Relaxed structures: SrAgCuSi2

In SrAgCuSi2, every Cu atom was replaced by Li, Pd or Pt. Each began in the structure of SrAgCuSi2, and the atoms and the lattice relaxed within its symmetry.

SrAgCuSi2 (I-4m2), relaxed in LDA (VASP):
{"group": "I-4m2", "cell": {"a": 4.212, "c": 10.028}, "sites": [["Ag", "2c", 0, 0.5, 0.25], ["Cu", "2d", 0, 0.5, 0.75], ["Si", "4e", 0, 0, 0.3817], ["Sr", "2a", 0, 0, 0]]}

SrAgCuSi2 (I-4m2), relaxed in rMS-RPBEl (VASP):
{"group": "I-4m2", "cell": {"a": 4.306, "c": 10.191}, "sites": [["Ag", "2c", 0, 0.5, 0.25], ["Cu", "2d", 0, 0.5, 0.75], ["Si", "4e", 0, 0, 0.3822], ["Sr", "2a", 0, 0, 0]]}

SrAgCuSi2 (I-4m2), relaxed in r2SCAN+SOC (our DFT code):
{"group": "I-4m2", "cell": {"a": 4.294, "c": 10.178}, "sites": [["Ag", "2c", 0, 0.5, 0.25], ["Cu", "2d", 0, 0.5, 0.75], ["Si", "4e", 0, 0, 0.383], ["Sr", "2a", 0, 0, 0]]}

SrAgLiSi2 (I-4m2), relaxed in PBEsol (our DFT code):
{"group": "I-4m2", "cell": {"a": 4.29, "c": 10.53}, "sites": [["Ag", "2c", 0, 0.5, 0.25], ["Li", "2d", 0, 0.5, 0.75], ["Si", "4e", 0, 0, 0.39], ["Sr", "2a", 0, 0, 0]]}

SrAgLiSi2 (I-4m2), relaxed in LDA (VASP):
{"group": "I-4m2", "cell": {"a": 4.25, "c": 10.432}, "sites": [["Ag", "2c", 0, 0.5, 0.25], ["Li", "2d", 0, 0.5, 0.75], ["Si", "4e", 0, 0, 0.3893], ["Sr", "2a", 0, 0, 0]]}

SrAgLiSi2 (I-4m2), relaxed in r2SCAN+SOC (our DFT code):
{"group": "I-4m2", "cell": {"a": 4.349, "c": 10.633}, "sites": [["Ag", "2c", 0, 0.5, 0.25], ["Li", "2d", 0, 0.5, 0.75], ["Si", "4e", 0, 0, 0.3915], ["Sr", "2a", 0, 0, 0]]}

SrAgLiSi2 (I-4m2), relaxed in HSE06 (our DFT code):
{"group": "I-4m2", "cell": {"a": 4.343, "c": 10.694}, "sites": [["Ag", "2c", 0, 0.5, 0.25], ["Li", "2d", 0, 0.5, 0.75], ["Si", "4e", 0, 0, 0.3926], ["Sr", "2a", 0, 0, 0]]}

SrAgPdSi2 (I-4m2), relaxed in LDA (VASP):
{"group": "I-4m2", "cell": {"a": 4.29, "c": 9.934}, "sites": [["Ag", "2c", 0, 0.5, 0.25], ["Pd", "2d", 0, 0.5, 0.75], ["Si", "4e", 0, 0, 0.3803], ["Sr", "2a", 0, 0, 0]]}

SrAgPdSi2 (I-4m2), relaxed in r2SCAN+SOC (our DFT code):
{"group": "I-4m2", "cell": {"a": 4.368, "c": 10.066}, "sites": [["Ag", "2c", 0, 0.5, 0.25], ["Pd", "2d", 0, 0.5, 0.75], ["Si", "4e", 0, 0, 0.3815], ["Sr", "2a", 0, 0, 0]]}

SrAgPtSi2 (I-4m2), relaxed in PBEsol (our DFT code):
{"group": "I-4m2", "cell": {"a": 4.323, "c": 9.999}, "sites": [["Ag", "2c", 0, 0.5, 0.25], ["Pt", "2d", 0, 0.5, 0.75], ["Si", "4e", 0, 0, 0.3786], ["Sr", "2a", 0, 0, 0]]}

SrAgPtSi2 (I-4m2), relaxed in LDA (VASP):
{"group": "I-4m2", "cell": {"a": 4.292, "c": 9.942}, "sites": [["Ag", "2c", 0, 0.5, 0.25], ["Pt", "2d", 0, 0.5, 0.75], ["Si", "4e", 0, 0, 0.3787], ["Sr", "2a", 0, 0, 0]]}

SrAgPtSi2 (I-4m2), relaxed in rMS-RPBEl (VASP):
{"group": "I-4m2", "cell": {"a": 4.369, "c": 10.057}, "sites": [["Ag", "2c", 0, 0.5, 0.25], ["Pt", "2d", 0, 0.5, 0.75], ["Si", "4e", 0, 0, 0.3775], ["Sr", "2a", 0, 0, 0]]}

SrAgPtSi2 (I-4m2), relaxed in r2SCAN+SOC (our DFT code):
{"group": "I-4m2", "cell": {"a": 4.355, "c": 10.061}, "sites": [["Ag", "2c", 0, 0.5, 0.25], ["Pt", "2d", 0, 0.5, 0.75], ["Si", "4e", 0, 0, 0.3788], ["Sr", "2a", 0, 0, 0]]}

SrAgPtSi2 (I-4m2), relaxed in HSE06 (our DFT code):
{"group": "I-4m2", "cell": {"a": 4.356, "c": 10.045}, "sites": [["Ag", "2c", 0, 0.5, 0.25], ["Pt", "2d", 0, 0.5, 0.75], ["Si", "4e", 0, 0, 0.3804], ["Sr", "2a", 0, 0, 0]]}

SrAgLiSi2 (I-4m2), held on the lattice of SrAgCuSi2, relaxed in r2SCAN (our DFT code):
{"group": "I-4m2", "cell": {"a": 4.294, "c": 10.179}, "sites": [["Ag", "2c", 0, 0.5, 0.25], ["Li", "2d", 0, 0.5, 0.75], ["Si", "4e", 0, 0, 0.3884], ["Sr", "2a", 0, 0, 0]]}

SrAgLiSi2 (I-4m2), held on the lattice of SrAgCuSi2, relaxed in PBEsol (our DFT code):
{"group": "I-4m2", "cell": {"a": 4.248, "c": 10.104}, "sites": [["Ag", "2c", 0, 0.5, 0.25], ["Li", "2d", 0, 0.5, 0.75], ["Si", "4e", 0, 0, 0.3872], ["Sr", "2a", 0, 0, 0]]}

SrAgLiSi2 (I-4m2), held on the lattice of SrAgCuSi2, relaxed in LDA (VASP):
{"group": "I-4m2", "cell": {"a": 4.211, "c": 10.028}, "sites": [["Ag", "2c", 0, 0.5, 0.25], ["Li", "2d", 0, 0.5, 0.75], ["Si", "4e", 0, 0, 0.3867], ["Sr", "2a", 0, 0, 0]]}

SrAgLiSi2 (I-4m2), held on the lattice of SrAgCuSi2, relaxed in r2SCAN+SOC (our DFT code):
{"group": "I-4m2", "cell": {"a": 4.294, "c": 10.177}, "sites": [["Ag", "2c", 0, 0.5, 0.25], ["Li", "2d", 0, 0.5, 0.75], ["Si", "4e", 0, 0, 0.3883], ["Sr", "2a", 0, 0, 0]]}

SrAgLiSi2 (I-4m2), held on the lattice of SrAgCuSi2, relaxed in HSE06 (our DFT code):
{"group": "I-4m2", "cell": {"a": 4.305, "c": 10.237}, "sites": [["Ag", "2c", 0, 0.5, 0.25], ["Li", "2d", 0, 0.5, 0.75], ["Si", "4e", 0, 0, 0.3891], ["Sr", "2a", 0, 0, 0]]}
